Relaxed structures: C8H4N2Se2

Hydrostatic pressure was applied to C8H4N2Se2. The atoms and the lattice relaxed at each pressure.

C8H4N2Se2 (P21/c), relaxed in r2SCAN+D3(BJ)-ATM (our DFT code):
{"group": "P2_1/c", "cell": {"a": 4.09, "b": 15.702, "c": 7.25, "beta": 121.29}, "sites": [["C", "4e", 0.141, 0.7041, 0.9166], ["C", "4e", 0.194, 0.5481, 0.8512], ["C", "4e", 0.2056, 0.0367, 0.303], ["C", "4e", 0.4849, 0.5856, 0.0468], ["H", "4e", 0.0161, 0.5658, 0.345], ["H", "4e", 0.0518, 0.7304, 0.4068], ["N", "4e", 0.4434, 0.671, 0.0762], ["Se", "4e", 0.1711, 0.1311, 0.8166]]}

C8H4N2Se2 (P21/c), at 0.5 GPa, relaxed in HSE06+D3 (VASP):
{"group": "P2_1/c", "cell": {"a": 4.067, "b": 15.817, "c": 7.245, "beta": 122.19}, "sites": [["C", "4e", 0.1385, 0.7022, 0.9154], ["C", "4e", 0.1926, 0.5482, 0.8485], ["C", "4e", 0.2025, 0.0357, 0.2992], ["C", "4e", 0.4863, 0.5847, 0.0478], ["H", "4e", 0.0226, 0.564, 0.352], ["H", "4e", 0.0476, 0.7328, 0.4053], ["N", "4e", 0.4442, 0.6693, 0.078], ["Se", "4e", 0.1737, 0.1308, 0.8216]]}

C8H4N2Se2 (P21/c), at 0.5 GPa, relaxed in rVV10 (our DFT code):
{"group": "P2_1/c", "cell": {"a": 3.959, "b": 15.9, "c": 7.064, "beta": 121.15}, "sites": [["C", "4e", 0.1421, 0.7044, 0.9162], ["C", "4e", 0.1883, 0.5488, 0.8459], ["C", "4e", 0.1957, 0.0354, 0.2955], ["C", "4e", 0.4889, 0.5851, 0.049], ["H", "4e", 0.0343, 0.5637, 0.3581], ["H", "4e", 0.052, 0.7303, 0.4061], ["N", "4e", 0.4511, 0.6703, 0.081], ["Se", "4e", 0.1849, 0.1329, 0.8298]]}

C8H4N2Se2 (P21/c), at 0.5 GPa, relaxed in r2SCAN+D3(BJ) (our DFT code):
{"group": "P2_1/c", "cell": {"a": 3.975, "b": 15.728, "c": 7.056, "beta": 120.74}, "sites": [["C", "4e", 0.1452, 0.7047, 0.9166], ["C", "4e", 0.1912, 0.5488, 0.8486], ["C", "4e", 0.1986, 0.0359, 0.2983], ["C", "4e", 0.4891, 0.5855, 0.0488], ["H", "4e", 0.0291, 0.5644, 0.3529], ["H", "4e", 0.0573, 0.7297, 0.4064], ["N", "4e", 0.451, 0.671, 0.0794], ["Se", "4e", 0.1752, 0.1326, 0.822]]}

C8H4N2Se2 (P21/c), at 0.5 GPa, relaxed in r2SCAN+D3(BJ)-ATM (our DFT code):
{"group": "P2_1/c", "cell": {"a": 3.991, "b": 15.731, "c": 7.099, "beta": 120.82}, "sites": [["C", "4e", 0.1443, 0.7045, 0.9161], ["C", "4e", 0.1919, 0.5487, 0.849], ["C", "4e", 0.2002, 0.036, 0.2993], ["C", "4e", 0.4881, 0.5855, 0.0482], ["H", "4e", 0.026, 0.5646, 0.3512], ["H", "4e", 0.0559, 0.7299, 0.4059], ["N", "4e", 0.4492, 0.6709, 0.0784], ["Se", "4e", 0.1742, 0.1322, 0.8213]]}

C8H4N2Se2 (P21/c), at 1 GPa, relaxed in HSE06+D3 (VASP):
{"group": "P2_1/c", "cell": {"a": 3.975, "b": 15.827, "c": 7.113, "beta": 121.63}, "sites": [["C", "4e", 0.1428, 0.7029, 0.9146], ["C", "4e", 0.191, 0.5487, 0.847], ["C", "4e", 0.1973, 0.0353, 0.297], ["C", "4e", 0.4897, 0.5848, 0.0486], ["H", "4e", 0.0322, 0.5633, 0.3558], ["H", "4e", 0.0529, 0.7319, 0.4041], ["N", "4e", 0.4506, 0.6696, 0.0792], ["Se", "4e", 0.1756, 0.1319, 0.825]]}

C8H4N2Se2 (P21/c), at 1 GPa, relaxed in rVV10 (our DFT code):
{"group": "P2_1/c", "cell": {"a": 3.909, "b": 15.867, "c": 6.98, "beta": 120.99}, "sites": [["C", "4e", 0.1353, 0.7044, 0.9184], ["C", "4e", 0.1846, 0.549, 0.8452], ["C", "4e", 0.1938, 0.0352, 0.2928], ["C", "4e", 0.487, 0.585, 0.0511], ["H", "4e", 0.0381, 0.5632, 0.3629], ["H", "4e", 0.0429, 0.7303, 0.409], ["N", "4e", 0.4472, 0.6701, 0.0848], ["Se", "4e", 0.1924, 0.1332, 0.8313]]}

C8H4N2Se2 (P21/c), at 1 GPa, relaxed in r2SCAN+D3(BJ) (our DFT code):
{"group": "P2_1/c", "cell": {"a": 3.892, "b": 15.755, "c": 6.965, "beta": 120.38}, "sites": [["C", "4e", 0.1456, 0.7048, 0.9169], ["C", "4e", 0.1893, 0.5492, 0.8473], ["C", "4e", 0.1951, 0.0353, 0.2956], ["C", "4e", 0.4906, 0.5854, 0.0502], ["H", "4e", 0.0357, 0.5633, 0.3575], ["H", "4e", 0.0576, 0.7296, 0.4067], ["N", "4e", 0.4535, 0.6707, 0.0817], ["Se", "4e", 0.1783, 0.1334, 0.8249]]}

C8H4N2Se2 (P21/c), at 1 GPa, relaxed in r2SCAN+D3(BJ)-ATM (our DFT code):
{"group": "P2_1/c", "cell": {"a": 3.92, "b": 15.735, "c": 6.997, "beta": 120.48}, "sites": [["C", "4e", 0.1444, 0.7048, 0.9162], ["C", "4e", 0.1897, 0.549, 0.8477], ["C", "4e", 0.1966, 0.0356, 0.2969], ["C", "4e", 0.4894, 0.5855, 0.0494], ["H", "4e", 0.033, 0.5639, 0.3554], ["H", "4e", 0.056, 0.7296, 0.4058], ["N", "4e", 0.4516, 0.6709, 0.0803], ["Se", "4e", 0.1778, 0.133, 0.8241]]}

C8H4N2Se2 (P21/c), at 1.5 GPa, relaxed in HSE06+D3 (VASP) (doubtful: two programs disagree under rVV10):
{"group": "P2_1/c", "cell": {"a": 3.91, "b": 15.786, "c": 7.014, "beta": 121.24}, "sites": [["C", "4e", 0.1411, 0.7036, 0.9138], ["C", "4e", 0.1887, 0.549, 0.8457], ["C", "4e", 0.1946, 0.0353, 0.295], ["C", "4e", 0.4901, 0.585, 0.0492], ["H", "4e", 0.0373, 0.5633, 0.359], ["H", "4e", 0.0504, 0.7311, 0.4029], ["N", "4e", 0.4511, 0.6701, 0.0801], ["Se", "4e", 0.1796, 0.1326, 0.8279]]}

C8H4N2Se2 (P21/c), at 1.5 GPa, relaxed in rVV10 (our DFT code) (doubtful: two programs disagree under rVV10):
{"group": "P2_1/c", "cell": {"a": 3.858, "b": 15.875, "c": 6.898, "beta": 120.71}, "sites": [["C", "4e", 0.1371, 0.7046, 0.9193], ["C", "4e", 0.1833, 0.5493, 0.8445], ["C", "4e", 0.1906, 0.0348, 0.2908], ["C", "4e", 0.4888, 0.585, 0.0524], ["H", "4e", 0.0441, 0.5625, 0.3663], ["H", "4e", 0.0453, 0.7301, 0.4099], ["N", "4e", 0.4506, 0.67, 0.0869], ["Se", "4e", 0.1941, 0.1339, 0.8328]]}

C8H4N2Se2 (P21/c), at 1.5 GPa, relaxed in r2SCAN+D3(BJ) (our DFT code) (doubtful: two programs disagree under rVV10):
{"group": "P2_1/c", "cell": {"a": 3.855, "b": 15.7, "c": 6.873, "beta": 120.11}, "sites": [["C", "4e", 0.1436, 0.7054, 0.9155], ["C", "4e", 0.187, 0.5493, 0.8461], ["C", "4e", 0.1927, 0.0355, 0.2942], ["C", "4e", 0.4905, 0.5857, 0.0504], ["H", "4e", 0.0402, 0.5637, 0.3597], ["H", "4e", 0.055, 0.7287, 0.4046], ["N", "4e", 0.4534, 0.6713, 0.0818], ["Se", "4e", 0.1826, 0.1336, 0.8276]]}

C8H4N2Se2 (P21/c), at 1.5 GPa, relaxed in r2SCAN+D3(BJ)-ATM (our DFT code):
{"group": "P2_1/c", "cell": {"a": 3.874, "b": 15.703, "c": 6.902, "beta": 120.19}, "sites": [["C", "4e", 0.1441, 0.7054, 0.9156], ["C", "4e", 0.1878, 0.5492, 0.8466], ["C", "4e", 0.1937, 0.0356, 0.295], ["C", "4e", 0.4903, 0.5857, 0.0501], ["H", "4e", 0.0385, 0.5639, 0.3584], ["H", "4e", 0.0557, 0.7288, 0.4047], ["N", "4e", 0.4532, 0.6713, 0.0813], ["Se", "4e", 0.1812, 0.1335, 0.8267]]}
